Relaxed structures: HfNbCN

Films of HfNbCN with (110) faces were cut to different thicknesses. Each has the bulk's composition, and bare surfaces. Indices refer to the conventional cell of the ordered crystal (P4/mmm). The in-plane lattice was held at the bulk's, and all atoms relaxed.

The (110) surface of HfNbCN (P4/mmm), 4.5 Å film, relaxed in PBE (Quantum ESPRESSO):
8
Lattice="4.556 0 0 0 4.5039 0 0 0 15.2486" pbc="T T F"
C 2.278 0 6.394
Hf 0 0 6.517
N 0 2.252 6.614
Nb 2.278 2.252 6.658
N 0 0 8.635
Nb 2.278 0 8.591
Hf 0 2.252 8.731
C 2.278 2.252 8.855

The (110) surface of HfNbCN (P4/mmm), 6.7 Å film, relaxed in PBE (Quantum ESPRESSO):
12
Lattice="4.556 0 0 0 4.5039 0 0 0 17.4972" pbc="T T F"
C 2.278 0 6.369
N 0 2.252 6.478
Hf 0 0 6.59
Nb 2.278 2.252 6.659
N 0 0 8.749
Nb 2.278 0 8.749
Hf 0 2.252 8.749
C 2.278 2.252 8.749
Nb 2.278 2.252 10.838
Hf 0 0 10.907
N 0 2.252 11.019
C 2.278 0 11.129

The (110) surface of HfNbCN (P4/mmm), 9.0 Å film, relaxed in PBE (Quantum ESPRESSO):
16
Lattice="4.556 0 0 0 4.5039 0 0 0 19.7459" pbc="T T F"
C 2.278 0 6.392
N 0 2.252 6.518
Hf 0 0 6.581
Nb 2.278 2.252 6.648
N 0 0 8.684
C 2.278 2.252 8.693
Nb 2.278 0 8.815
Hf 0 2.252 8.794
Nb 2.278 2.252 10.93
Hf 0 0 10.952
C 2.278 0 11.053
N 0 2.252 11.062
Nb 2.278 0 13.098
N 0 0 13.228
Hf 0 2.252 13.165
C 2.278 2.252 13.354

The (110) surface of HfNbCN (P4/mmm), 11.2 Å film, relaxed in PBE (Quantum ESPRESSO):
20
Lattice="4.556 0 0 0 4.5039 0 0 0 21.9945" pbc="T T F"
C 2.278 0 6.36
N 0 2.252 6.525
Hf 0 0 6.562
Nb 2.278 2.252 6.642
N 0 0 8.708
C 2.278 2.252 8.735
Nb 2.278 0 8.758
Hf 0 2.252 8.779
Hf 0 0 10.997
C 2.278 0 10.997
N 0 2.252 10.997
Nb 2.278 2.252 10.997
Nb 2.278 0 13.237
Hf 0 2.252 13.216
N 0 0 13.286
C 2.278 2.252 13.259
Hf 0 0 15.433
Nb 2.278 2.252 15.352
N 0 2.252 15.47
C 2.278 0 15.634
